Relaxed structures: Zn2GeSiN4

The amount of Al in Zn2GeSiN4 was varied, by putting it in place of one Zn atom (site 2 of 2) in cells of 32 and 16 atoms. In each cell the atoms and the lattice relaxed.

Al substituting for Zn (site 2 of 2) in Zn2GeSiN4 (Pc), 12.5% Al, relaxed in PBEsol (VASP):
32
Lattice="5.1269 5.3624 0.0055 -5.1354 5.3705 -0.0033 -5.1253 0.0054 6.3149" pbc="T T T"
N -0.69 4.354 0.633
N -0.699 9.733 0.647
Zn -0.004 0.912 0.783
Ge -2.566 4.418 0.774
Ge 2.571 4.438 0.818
Zn -0.012 6.273 0.784
N -3.054 6.277 0.85
N 2.008 6.212 0.974
N -3.095 3.427 2.271
N -3.1 8.793 2.286
Si -2.56 1.756 2.377
Zn -5.13 3.553 2.366
Zn -0.004 3.55 2.368
Si -2.565 7.124 2.36
N -0.813 1.673 2.454
N -0.816 7.039 2.462
N -3.281 6.369 3.773
N -3.224 1.072 3.884
Zn -2.562 4.472 3.934
Ge -5.148 6.301 3.945
Ge -0.013 6.305 3.96
Zn -2.564 9.807 3.955
N -5.651 4.51 4.108
N -0.528 4.518 4.1
N -5.666 1.951 5.433
N -5.796 7.341 5.42
Si -5.133 3.617 5.526
Al -7.724 7.214 5.525
Zn -2.576 7.169 5.526
Si -5.156 9.004 5.527
N -3.348 3.599 5.635
N -3.406 9.03 5.616

Al substituting for Zn (site 2 of 2) in Zn2GeSiN4 (Pc), 25% Al, relaxed in PBEsol (VASP):
16
Lattice="5.1484 -0.005 -0.0076 -0.0053 5.3938 0.021 -0.009 0.0247 6.2846" pbc="T T T"
N 4.46 4.393 0.643
Zn -0.001 0.91 0.786
Ge 2.571 4.446 0.789
N 2.066 0.916 0.872
N 2.046 3.457 2.293
N 4.352 1.695 2.43
Si 2.607 1.791 2.355
Zn 0.008 3.576 2.37
N 1.927 1.062 3.845
Zn 2.574 4.486 3.937
Ge 5.13 0.95 3.951
N 4.606 4.538 4.082
N 4.437 2.002 5.427
Al 2.529 1.854 5.503
Si 5.098 3.646 5.505
N 1.728 3.581 5.589
